Mg4Nb2Pd3Au3 (I4/mmm)

This crystal was derived from Mg2NbPd3 (P4/mmm) by replacing 50% of the Pd by Au in an ordered pattern.

Method
r2SCAN: meta-GGA DFT (our DFT code), gave the structure
HSE06: hybrid DFT (our DFT code), relaxed for itself
PBEsol: plane-wave DFT (our DFT code), relaxed for itself
r2SCAN+D3(BJ)+SOC: meta-GGA DFT (our DFT code), relaxed for itself

Computing times, on virtual CPUs of a shared AMD EPYC server
Method | k-points | One run
r2SCAN (our DFT code) | 8×8×8 | 1.9 min on 1 CPU
PBEsol (our DFT code) | 8×8×8 | 75 s on 1 CPU
r2SCAN-L (VASP) | 8×8×8 | not given
r2SCAN+D3(BJ)+SOC (our DFT code) | 8×8×8 | 74 s on 4 CPUs
HSE06 (our DFT code) | 8×8×8 | 72 s on 16 CPUs
One run is the wall time to compute the 12-atom cell from scratch, at fixed geometry with those k-points, plus any analysis of its bands, orbitals and charges, which differs between methods.

HSE06 tends to make a metal's bands too wide and its moments too large, so a GGA is often nearer to measurement. The density of states is a broadened average over interpolated bands, and can be 20% or more from the value at the Fermi level itself.

Structure
{"space_group": "I4/mmm (No. 139)", "abc_angstrom": [4.14, 4.14, 23.138], "angles": [90, 90, 90], "sites": [["Mg", "8g", 0, 0.5, 0.0821], ["Nb", "4d", 0, 0.5, 0.25], ["Au", "2b", 0, 0, 0.5], ["Pd", "2a", 0, 0, 0], ["Pd", "4e", 0, 0, 0.3346], ["Au", "4e", 0, 0, 0.163]]}

Properties
Property | r2SCAN | HSE06 | PBEsol | r2SCAN+D3(BJ)+SOC
Formation energy (eV/atom) | −0.484 | −0.520 | −0.486 | −0.509
Volume per atom (Å³) | 16.53 | 16.53 | 16.26 | 16.12
Bulk modulus (GPa) | n/a | n/a | 126 | n/a
Density of states within 0.4 eV of E_F (states/eV per atom) | 0.50 | 0.42 | 0.50 | 0.49
Shear modulus (GPa) | n/a | n/a | 50 | n/a
Debye temperature from elasticity (K) | n/a | n/a | 291 | n/a

It has no band gap in r2SCAN. It has none in HSE06 either.

Stability
At 0 K, r2SCAN finds no imaginary vibration at the zone centre.